Magnetic moments of YMn6Sn4Ge2 (P6/mmm)

The starting structure is Materials Project mp-1207748.

Method
VASP relaxed the atoms and the lattice in PBE, with PBE PAW potentials (Mn_pv, Ge_d, Y_sv, Sn_d), a 520 eV cutoff, Gaussian smearing of 0.1 eV and 6×6×3 k-points along the computed cell's own vectors. The spins are collinear and spin–orbit coupling is left out, so no moment has an orbital part. An atom's moment is the part within a sphere round it, so the atoms' moments needn't add up to the cell's. In a test, such moments on V to Ni lay typically 0.2 to 0.4 μB from measured ordered moments. In a test, a search of spin orders like the one below ended with antiparallel spins for three in four known antiferromagnets, and with parallel ones for seven in eight ferromagnets.

Computing times, on virtual CPUs of a shared Intel Xeon server
Method | k-points | Work | Runs | Total CPU time
PBE (VASP) | 6×6×3 | 1 cell of 13 atoms, relaxed | 5 | 4.3 h
A total includes any relaxation, mostly from another method's geometry, and further runs for band edges, spin states, other properties or references, whose cells and meshes can differ.

The PBE formation energy is against the pure elements, each relaxed by the same method, and has no fitted corrections. In a test on known compounds, such values lay typically 0.05 eV per atom from measured enthalpies, and over 0.18 in one case of ten. It doesn't show whether the crystal is stable against other compounds.

Results
Net spin moment of the 13-atom cell: PBE gives 12.68 μB
Formation energy: PBE gives −0.211 eV/atom
Volume: PBE gives 16.60 Å³ per atom

In PBE the state given has parallel spins, and no gap or one of under 0.1 eV. Its spins started with sizes of 4 μB on Mn. The crystal was first relaxed from a start with parallel spins, and two other patterns of signs were then tried at that geometry. The first state is the one given. The nearest other had antiparallel spins that cancel, and lay 22 meV per atom of Mn above it. An order that wasn't tried may lie lower. The relaxation kept the symmetry of the atoms and their starting spins. Any distortions of under 0.02 Å were then averaged out.

Structure
The crystal is hexagonal, P6/mmm (No. 191), with a = 5.347 Å, c = 8.715 Å. These and the sites are of the conventional cell, and the computed one has 13 atoms.

Element | Site | Position | Spin moment in PBE (μB)
Mn | 6i | 0, 1/2, 0.2329 | 2.28
Ge | 2c | 1/3, 2/3, 0 | −0.12
Y | 1a | 0, 0, 0 | −0.28
Sn | 2d | 1/3, 2/3, 1/2 | −0.12
Sn | 2e | 0, 0, 0.3342 | −0.12

Experiment
The measured lattice constant a is 5.3993 Å at 295 K (Bhandari et al., 2024), while PBE gives 5.347 Å. The measured lattice constant c is 8.6797 Å at 295 K (Bhandari et al., 2024), while PBE gives 8.715 Å. The measured ordered moment of Mn is 2.19 μB at 2 K (Bhandari et al., 2024; it includes the orbital moment), while PBE gives 2.28 μB. The measured saturation moment per atom is 0.9846 μB at 2 K (Bhandari et al., 2024; it includes the orbital moment), while PBE gives 0.98 μB. The measured saturation moment per atom in the basal plane is 0.9846 μB at 2 K (Bhandari et al., 2024; it includes the orbital moment). The measured saturation moment per atom along c is 0.9385 μB at 2 K (Bhandari et al., 2024; it includes the orbital moment).